Relaxed structures: Ta5NbSb2

Biaxial strain was applied to Ta5NbSb2 in the (001) plane. Positive strain is tensile. The atoms and the rest of the lattice relaxed, so that the only stress is the imposed one.

Ta5NbSb2 (P-4m2), -2% biaxial strain in the (001) plane, relaxed in r2SCAN (VASP):
{"group": "P-4m2", "cell": {"a": 5.175, "c": 5.331}, "sites": [["Nb", "1c", 0.5, 0.5, 0.5], ["Sb", "2g", 0, 0.5, 0.2515], ["Ta", "1b", 0.5, 0.5, 0], ["Ta", "4j", 0, 0.2508, 0.7517]]}

Ta5NbSb2 (P-4m2), -2% biaxial strain in the (001) plane, relaxed in PBE (VASP):
{"group": "P-4m2", "cell": {"a": 5.196, "c": 5.355}, "sites": [["Nb", "1c", 0.5, 0.5, 0.5], ["Sb", "2g", 0, 0.5, 0.2519], ["Ta", "1b", 0.5, 0.5, 0], ["Ta", "4j", 0, 0.2507, 0.7517]]}

Ta5NbSb2 (P-4m2), -2% biaxial strain in the (001) plane, relaxed in LAK (VASP):
{"group": "P-4m2", "cell": {"a": 5.237, "c": 5.396}, "sites": [["Nb", "1c", 0.5, 0.5, 0.5], ["Sb", "2g", 0, 0.5, 0.2509], ["Ta", "1b", 0.5, 0.5, 0], ["Ta", "4j", 0, 0.2507, 0.7519]]}

Ta5NbSb2 (P-4m2), -1% biaxial strain in the (001) plane, relaxed in r2SCAN (VASP):
{"group": "P-4m2", "cell": {"a": 5.228, "c": 5.298}, "sites": [["Nb", "1c", 0.5, 0.5, 0.5], ["Sb", "2g", 0, 0.5, 0.2514], ["Ta", "1b", 0.5, 0.5, 0], ["Ta", "4j", 0, 0.2503, 0.7516]]}

Ta5NbSb2 (P-4m2), -1% biaxial strain in the (001) plane, relaxed in PBE (VASP):
{"group": "P-4m2", "cell": {"a": 5.249, "c": 5.32}, "sites": [["Nb", "1c", 0.5, 0.5, 0.5], ["Sb", "2g", 0, 0.5, 0.2518], ["Ta", "1b", 0.5, 0.5, 0], ["Ta", "4j", 0, 0.2502, 0.7517]]}

Ta5NbSb2 (P-4m2), -1% biaxial strain in the (001) plane, relaxed in LAK (VASP):
{"group": "P-4m2", "cell": {"a": 5.291, "c": 5.366}, "sites": [["Nb", "1c", 0.5, 0.5, 0.5], ["Sb", "2g", 0, 0.5, 0.2507], ["Ta", "1b", 0.5, 0.5, 0], ["Ta", "4j", 0, 0.2502, 0.7516]]}

Ta5NbSb2 (P-4m2), +1% biaxial strain in the (001) plane, relaxed in r2SCAN (VASP):
{"group": "P-4m2", "cell": {"a": 5.333, "c": 5.238}, "sites": [["Nb", "1c", 0.5, 0.5, 0.5], ["Sb", "2g", 0, 0.5, 0.2512], ["Ta", "1b", 0.5, 0.5, 0], ["Ta", "4j", 0, 0.2491, 0.7514]]}

Ta5NbSb2 (P-4m2), +1% biaxial strain in the (001) plane, relaxed in PBE (VASP):
{"group": "P-4m2", "cell": {"a": 5.356, "c": 5.258}, "sites": [["Nb", "1c", 0.5, 0.5, 0.5], ["Sb", "2g", 0, 0.5, 0.2516], ["Ta", "1b", 0.5, 0.5, 0], ["Ta", "4j", 0, 0.2491, 0.7515]]}

Ta5NbSb2 (P-4m2), +1% biaxial strain in the (001) plane, relaxed in LAK (VASP):
{"group": "P-4m2", "cell": {"a": 5.398, "c": 5.312}, "sites": [["Nb", "1c", 0.5, 0.5, 0.5], ["Sb", "2g", 0, 0.5, 0.2506], ["Ta", "1b", 0.5, 0.5, 0], ["Ta", "4j", 0, 0.249, 0.7514]]}

Ta5NbSb2 (P-4m2), +2% biaxial strain in the (001) plane, relaxed in r2SCAN (VASP):
{"group": "P-4m2", "cell": {"a": 5.386, "c": 5.211}, "sites": [["Nb", "1c", 0.5, 0.5, 0.5], ["Sb", "2g", 0, 0.5, 0.2512], ["Ta", "1b", 0.5, 0.5, 0], ["Ta", "4j", 0, 0.2484, 0.7513]]}

Ta5NbSb2 (P-4m2), +2% biaxial strain in the (001) plane, relaxed in PBE (VASP):
{"group": "P-4m2", "cell": {"a": 5.409, "c": 5.23}, "sites": [["Nb", "1c", 0.5, 0.5, 0.5], ["Sb", "2g", 0, 0.5, 0.2515], ["Ta", "1b", 0.5, 0.5, 0], ["Ta", "4j", 0, 0.2485, 0.7514]]}

Ta5NbSb2 (P-4m2), +2% biaxial strain in the (001) plane, relaxed in LAK (VASP):
{"group": "P-4m2", "cell": {"a": 5.451, "c": 5.287}, "sites": [["Nb", "1c", 0.5, 0.5, 0.5], ["Sb", "2g", 0, 0.5, 0.2507], ["Ta", "1b", 0.5, 0.5, 0], ["Ta", "4j", 0, 0.2484, 0.7514]]}

Ta5NbSb2 (P-4m2), +2% biaxial strain in the (001) plane, other dimensions held, relaxed in r2SCAN (VASP):
{"group": "P-4m2", "cell": {"a": 5.386, "c": 5.266}, "sites": [["Nb", "1c", 0.5, 0.5, 0.5], ["Sb", "2g", 0, 0.5, 0.2513], ["Ta", "1b", 0.5, 0.5, 0], ["Ta", "4j", 0, 0.2488, 0.7515]]}

Ta5NbSb2 (P-4m2), +2% biaxial strain in the (001) plane, other dimensions held, relaxed in PBE (VASP):
{"group": "P-4m2", "cell": {"a": 5.409, "c": 5.288}, "sites": [["Nb", "1c", 0.5, 0.5, 0.5], ["Sb", "2g", 0, 0.5, 0.2517], ["Ta", "1b", 0.5, 0.5, 0], ["Ta", "4j", 0, 0.2489, 0.7517]]}

Ta5NbSb2 (P-4m2), +2% biaxial strain in the (001) plane, other dimensions held, relaxed in LAK (VASP):
{"group": "P-4m2", "cell": {"a": 5.451, "c": 5.338}, "sites": [["Nb", "1c", 0.5, 0.5, 0.5], ["Sb", "2g", 0, 0.5, 0.2509], ["Ta", "1b", 0.5, 0.5, 0], ["Ta", "4j", 0, 0.2487, 0.7518]]}
